Relaxed structures: Zr2AlN

Films of Zr2AlN with (10-10) faces were cut to different thicknesses. Each has the bulk's composition, and bare surfaces. Indices refer to the conventional cell of the ordered crystal (P63/mmc). The in-plane lattice was held at the bulk's, and all atoms relaxed.

The (10-10) surface of Zr2AlN (P63/mmc), 5.6 Å film, relaxed in PBEsol (Quantum ESPRESSO):
16
Lattice="3.2214 0 0 0 14.3017 0 0 0 17.6523" pbc="T T F"
Al 0 10.726 6.07
Zr 0 1.909 7.131
Zr 0 5.242 7.131
N 1.611 0.517 7.478
N 1.611 6.634 7.478
Zr 0 8.161 7.898
Zr 0 13.291 7.898
Al 1.611 10.726 8.279
Al 0 3.575 9.373
Zr 1.611 1.011 9.754
Zr 1.611 6.14 9.754
N 0 7.668 10.175
N 0 13.785 10.175
Zr 1.611 9.059 10.521
Zr 1.611 12.393 10.521
Al 1.611 3.575 11.582

The (10-10) surface of Zr2AlN (P63/mmc), 8.4 Å film, relaxed in PBEsol (Quantum ESPRESSO):
24
Lattice="3.2214 0 0 0 14.3017 0 0 0 20.4436" pbc="T T F"
Al 0 10.726 6.715
Zr 0 1.818 6.852
Zr 0 5.333 6.852
N 1.611 0.444 7.371
N 1.611 6.707 7.371
Zr 0 8.098 8.113
Zr 0 13.354 8.113
Al 0 3.575 9.027
Al 1.611 10.726 9.011
Zr 1.611 1.326 9.51
Zr 1.611 5.825 9.51
N 0 0 10.222
N 0 7.151 10.222
Zr 1.611 8.476 10.933
Zr 1.611 12.976 10.933
Al 1.611 3.575 11.433
Al 0 10.726 11.417
Zr 0 0.948 12.331
Zr 0 6.203 12.331
N 1.611 7.595 13.073
N 1.611 13.857 13.073
Zr 0 8.969 13.591
Zr 0 12.483 13.591
Al 0 3.575 13.728

The (10-10) surface of Zr2AlN (P63/mmc), 11.2 Å film, relaxed in PBEsol (Quantum ESPRESSO):
32
Lattice="3.2214 0 0 0 14.3017 0 0 0 23.235" pbc="T T F"
Zr 0 1.699 6.766
Zr 0 5.452 6.766
Al 0 10.726 6.839
N 1.611 0.355 7.351
N 1.611 6.796 7.351
Zr 0 8.142 8.181
Zr 0 13.31 8.181
Al 0 3.575 8.87
Al 1.611 10.726 9.196
Zr 1.611 1.342 9.434
Zr 1.611 5.809 9.434
N 0 0.024 10.231
N 0 7.127 10.231
Zr 1.611 8.399 11.062
Zr 1.611 13.053 11.062
Al 1.611 3.575 11.34
Al 0 10.726 11.895
Zr 0 1.249 12.173
Zr 0 5.902 12.173
N 1.611 7.175 13.004
N 1.611 14.277 13.004
Zr 0 8.493 13.801
Zr 0 12.96 13.801
Al 0 3.575 14.039
Al 1.611 10.726 14.365
Zr 1.611 0.992 15.054
Zr 1.611 6.159 15.054
N 0 7.505 15.884
N 0 13.947 15.884
Al 1.611 3.575 16.396
Zr 1.611 8.849 16.469
Zr 1.611 12.603 16.469

The (10-10) surface of Zr2AlN (P63/mmc), 14.0 Å film, relaxed in PBEsol (Quantum ESPRESSO):
40
Lattice="3.2214 0 0 0 14.3017 0 0 0 26.0264" pbc="T T F"
Zr 0 1.672 6.754
Zr 0 5.479 6.754
Al 0 10.726 6.859
N 1.611 0.326 7.343
N 1.611 6.825 7.343
Zr 0 8.159 8.189
Zr 0 13.294 8.189
Al 0 3.575 8.846
Al 1.611 10.726 9.23
Zr 1.611 1.315 9.415
Zr 1.611 5.836 9.415
N 0 7.16 10.223
N 0 14.292 10.223
Zr 1.611 8.411 11.112
Zr 1.611 13.042 11.112
Al 1.611 3.575 11.3
Al 0 10.726 12.04
Zr 0 1.263 12.132
Zr 0 5.888 12.132
N 1.611 0 13.013
N 1.611 7.151 13.013
Zr 0 8.414 13.894
Zr 0 13.039 13.894
Al 0 3.575 13.987
Al 1.611 10.726 14.726
Zr 1.611 1.26 14.914
Zr 1.611 5.891 14.914
N 0 0.009 15.803
N 0 7.142 15.803
Zr 1.611 8.466 16.611
Zr 1.611 12.986 16.611
Al 1.611 3.575 16.796
Al 0 10.726 17.18
Zr 0 1.008 17.837
Zr 0 6.143 17.837
N 1.611 7.476 18.684
N 1.611 13.976 18.684
Al 0 3.575 19.168
Zr 0 8.823 19.272
Zr 0 12.63 19.272
